Relaxed structures: SnGe4

The amount of As in SnGe4 was varied, by putting it in place of one Ge atom (site 5 of 5) in cells of 20 and 10 atoms. In each cell the atoms and the lattice relaxed.

SnGe4 (Imm2), relaxed in PBEsol (GPAW):
{"group": "Imm2", "cell": {"a": 4.141, "b": 20.678, "c": 5.863}, "sites": [["Ge", "2a", 0, 0, 0.7478], ["Ge", "2b", 0, 0.5, 0.0124], ["Ge", "4d", 0, 0.0998, 0.9792], ["Ge", "4d", 0, 0.2003, 0.7513], ["Ge", "4d", 0, 0.2936, 0.0145], ["Sn", "4d", 0, 0.3969, 0.7499]]}

SnGe4 (Imm2), relaxed in PBE+D3(BJ) (VASP):
{"group": "Imm2", "cell": {"a": 4.168, "b": 20.821, "c": 5.903}, "sites": [["Ge", "2a", 0, 0, 0.7477], ["Ge", "2b", 0, 0.5, 0.0123], ["Ge", "4d", 0, 0.0998, 0.9791], ["Ge", "4d", 0, 0.2002, 0.7514], ["Ge", "4d", 0, 0.2935, 0.0145], ["Sn", "4d", 0, 0.3969, 0.75]]}

SnGe4 (Imm2), relaxed in r2SCAN (VASP):
{"group": "Imm2", "cell": {"a": 4.142, "b": 20.698, "c": 5.87}, "sites": [["Ge", "2a", 0, 0, 0.7479], ["Ge", "2b", 0, 0.5, 0.0132], ["Ge", "4d", 0, 0.0998, 0.9784], ["Ge", "4d", 0, 0.2004, 0.7518], ["Ge", "4d", 0, 0.2935, 0.0147], ["Sn", "4d", 0, 0.397, 0.7496]]}

SnGe4 (Imm2), relaxed in PBE (CP2K):
{"group": "Imm2", "cell": {"a": 4.212, "b": 21.027, "c": 5.958}, "sites": [["Ge", "2a", 0, 0, 0.9871], ["Ge", "2b", 0, 0.5, 0.2522], ["Ge", "4d", 0, 0.2066, 0.9852], ["Ge", "4d", 0, 0.2997, 0.2484], ["Ge", "4d", 0, 0.4002, 0.0213], ["Sn", "4d", 0, 0.1031, 0.2504]]}

As substituting for Ge (site 5 of 5) in SnGe4 (Imm2), 6.25% As, relaxed in PBEsol (GPAW):
20
Lattice="4.1947 0 -5.8727 4.185 0 5.8657 -2.0925 -10.3331 -2.9329" pbc="T T T"
Ge 4.193 -2.073 -5.752
Sn -0.014 -8.195 -4.399
Sn 4.208 -8.203 -4.408
Ge 4.19 -4.147 -4.403
Ge 4.19 0 -4.415
Ge 2.109 -4.284 -3.016
Ge 2.1 -8.25 -2.844
Ge 6.285 -8.26 -2.819
Ge 6.282 -6.186 -1.47
Sn 2.079 -2.138 -1.466
Sn 6.3 -2.13 -1.475
Ge 2.099 -6.199 -1.442
Ge -0.009 -6.065 -0.089
Ge 4.202 -6.049 -0.083
Ge 4.193 -2.083 0.089
Ge 4.191 -4.134 1.491
As 4.19 0 1.487
Ge 2.084 -4.268 2.844
Ge 2.047 0 2.847
Ge 6.329 0 2.853

As substituting for Ge (site 5 of 5) in SnGe4 (Imm2), 6.25% As, relaxed in PBE+D3(BJ) (VASP):
20
Lattice="4.2233 0 -5.9137 4.2158 0 5.9083 -2.1079 -10.4051 -2.9542" pbc="T T T"
Ge 4.221 -2.087 -5.791
Sn -0.016 -8.254 -4.43
Sn 4.239 -8.263 -4.439
Ge 4.219 -4.175 -4.433
Ge 4.218 0 -4.444
Ge 2.123 -4.314 -3.036
Ge 2.115 -8.311 -2.865
Ge 6.329 -8.319 -2.837
Ge 2.113 -6.245 -1.452
Ge 6.327 -6.23 -1.479
Sn 2.092 -2.151 -1.476
Sn 6.347 -2.143 -1.484
Ge -0.009 -6.108 -0.088
Ge 4.231 -6.091 -0.082
Ge 4.223 -2.094 0.089
Ge 4.221 -4.161 1.502
As 4.22 0 1.497
Ge 2.099 -4.297 2.866
Ge 2.065 0 2.865
Ge 6.371 0 2.872

As substituting for Ge (site 5 of 5) in SnGe4 (Imm2), 6.25% As, relaxed in r2SCAN (VASP):
20
Lattice="4.2036 0 -5.8765 4.1969 0 5.8718 -2.0985 -10.3457 -2.9359" pbc="T T T"
Ge 4.202 -2.073 -5.754
Sn -0.012 -8.212 -4.4
Sn 4.215 -8.218 -4.408
Ge 4.199 -4.152 -4.409
Ge 4.199 0 -4.416
Ge 2.112 -4.285 -3.019
Ge 2.104 -8.256 -2.84
Ge 6.3 -8.272 -2.818
Ge 6.298 -6.193 -1.473
Sn 2.087 -2.134 -1.464
Sn 6.313 -2.128 -1.472
Ge 2.104 -6.199 -1.445
Ge -0.009 -6.072 -0.089
Ge 4.211 -6.061 -0.083
Ge 4.203 -2.09 0.096
Ge 4.203 -4.146 1.49
As 4.201 0 1.49
Ge 2.09 -4.273 2.847
Ge 2.046 0 2.843
Ge 6.352 0 2.849

As substituting for Ge (site 5 of 5) in SnGe4 (Imm2), 6.25% As, relaxed in PBE (CP2K):
20
Lattice="4.2636 0 -5.9747 4.2558 0 5.9691 -2.1279 -10.5148 -2.9846" pbc="T T T"
Ge 4.262 -2.11 -5.844
Sn -0.019 -8.336 -4.475
Sn 4.282 -8.344 -4.482
Ge 4.26 -4.221 -4.481
Ge 4.26 0 -4.49
Ge 2.143 -4.363 -3.072
Ge 2.135 -8.396 -2.893
Ge 6.39 -8.405 -2.859
Ge 2.132 -6.307 -1.472
Ge 6.388 -6.294 -1.496
Sn 2.109 -2.179 -1.49
Sn 6.41 -2.171 -1.498
Ge -0.009 -6.167 -0.091
Ge 4.271 -6.152 -0.088
Ge 4.262 -2.119 0.092
Ge 4.26 -4.207 1.513
As 4.259 0 1.509
Ge 2.119 -4.348 2.894
Ge 2.087 0 2.899
Ge 6.429 0 2.903

As substituting for Ge (site 5 of 5) in SnGe4 (Imm2), 12.5% As, relaxed in PBEsol (GPAW):
10
Lattice="-4.3593 0 0 0 0 -5.7082 2.1796 -10.2244 -2.8541" pbc="T T T"
Ge -2.18 -6.131 -7.058
Ge 0 -5.977 -5.804
Ge 0 -2.062 -5.631
Sn 0 -8.13 -4.271
Ge 0 -4.093 -4.204
As 0 0 -4.239
Ge -2.18 -4.248 -2.95
Ge -2.18 0 -3.033
Ge -2.18 -8.162 -2.777
Sn -2.18 -2.094 -1.417

As substituting for Ge (site 5 of 5) in SnGe4 (Imm2), 12.5% As, relaxed in PBE+D3(BJ) (VASP):
10
Lattice="-4.3854 0 0 0 0 -5.7603 2.1927 -10.2965 -2.8802" pbc="T T T"
Ge -2.193 -6.181 -7.126
Ge 0 -6.023 -5.847
Ge 0 -2.069 -5.683
Sn 0 -8.198 -4.311
As 0 0 -4.277
Ge 0 -4.115 -4.246
Ge -2.193 0 -3.072
Ge -2.193 -4.273 -2.967
Ge -2.193 -8.228 -2.803
Sn -2.193 -2.098 -1.43

As substituting for Ge (site 5 of 5) in SnGe4 (Imm2), 12.5% As, relaxed in r2SCAN (VASP):
10
Lattice="-4.3721 0 0 0 0 -5.7199 2.186 -10.2332 -2.86" pbc="T T T"
Ge -2.186 -6.138 -7.084
Ge 0 -5.993 -5.806
Ge 0 -2.053 -5.637
Sn 0 -8.158 -4.278
Ge 0 -4.095 -4.224
As 0 0 -4.233
Ge -2.186 0 -3.066
Ge -2.186 -4.241 -2.947
Ge -2.186 -8.18 -2.777
Sn -2.186 -2.076 -1.418

As substituting for Ge (site 5 of 5) in SnGe4 (Imm2), 12.5% As, relaxed in PBE (CP2K):
10
Lattice="-4.3861 0 0 0 0 -5.8889 2.193 -10.4459 -2.9445" pbc="T T T"
Ge -2.193 -6.263 -7.302
Ge 0 -6.108 -5.975
Ge 0 -2.108 -5.8
Sn 0 -8.302 -4.411
Ge 0 -4.183 -4.358
As 0 0 -4.393
Ge -2.193 0 -3.104
Ge -2.193 -4.338 -3.031
Ge -2.193 -8.338 -2.855
Sn -2.193 -2.144 -1.467
